ScPt2Zn (I4/mmm)

The starting structure is a calculated one from the Open Quantum Materials Database.

Method
We optimised the atoms and lattice with plane-wave r2SCAN, keeping the symmetry. For comparison we relaxed it with the hybrid HSE06.

Computing times, on virtual CPUs of a shared AMD EPYC server
Method | k-points | One run
r2SCAN | 13×13×13 | 74 s on 1 CPU
r2SCAN+SOC | 13×13×13 | 2 min on 1 CPU
HSE06 | 11×11×11 | 39 s on 8 CPUs
HSE12s | 11×11×11 | 41 s on 8 CPUs
One run is the wall time to compute the 4-atom cell from scratch, at fixed geometry with those k-points, plus any analysis of its bands, orbitals and charges, which differs between methods.

The plasma energy is the unscreened one, from the bands' slopes on the Fermi surface, which was sampled on a fine grid of its own, and not on the k-mesh. It is not the plasmon's energy, which is shifted by transitions between bands. Among metals that have been measured, Drude fits to optical data mostly come within 10% of such values for simple and noble metals. They are up to about 40% lower for transition metals and their compounds, and lower still for strongly correlated ones. The mean over directions is a root mean square, and can be far from the value in any one direction: here the values in the basal plane and along c differ by a factor of up to 2.2. Spin-orbit coupling can matter with Pt: in tests on metals with 5d elements, it lowered the plasma energy by 5% typically and 17% at most. The resistivity is only the part that phonons cause in a perfect, ordered crystal, by the Boltzmann equation with harmonic phonons and no thermal expansion. In tests, half of 74 compounds measured 1.1 to 2 times r2SCAN's value, or 1.2 to 2.1 times PBEsol's, in part from their defects. A quarter measured more, carbides often several times as much, and a few about a third less than was computed. Spin-orbit coupling is left out, and can matter with Pt: in tests with Ta, W, Re, Ir and Pt, leaving it out put the resistivity 4 to 36% low. The mean over directions is the inverse of the mean conductivity, and is near a polycrystal's value. HSE06 tends to make a metal's bands too wide and its moments too large, so a GGA is often nearer to measurement.

Properties
Method | Formation energy (eV/atom) | Volume per atom (Å³) | Resistivity from phonons at 300 K (mean over directions), in μΩ cm | Drude plasma energy (mean over directions), in eV
r2SCAN | −1.057 | 15.63 | 7.68 | 5.52
HSE06 | −1.145 | 15.69 | n/a | n/a

It has no band gap in r2SCAN. It has none in HSE06 or HSE12s either.

Stability
At 0 K, r2SCAN finds no imaginary vibration in a supercell of 500 atoms.

Structure
data_ScPt2Zn
_symmetry_space_group_name_H-M 'I4/mmm'
_symmetry_Int_Tables_number 139
_cell_length_a 4.103
_cell_length_b 4.103
_cell_length_c 7.426
_cell_angle_alpha 90
_cell_angle_beta 90
_cell_angle_gamma 90
loop_
_atom_site_label
_atom_site_fract_x
_atom_site_fract_y
_atom_site_fract_z
Sc1 0 0 0
Zn1 0 0 0.5
Pt1 0 0.5 0.25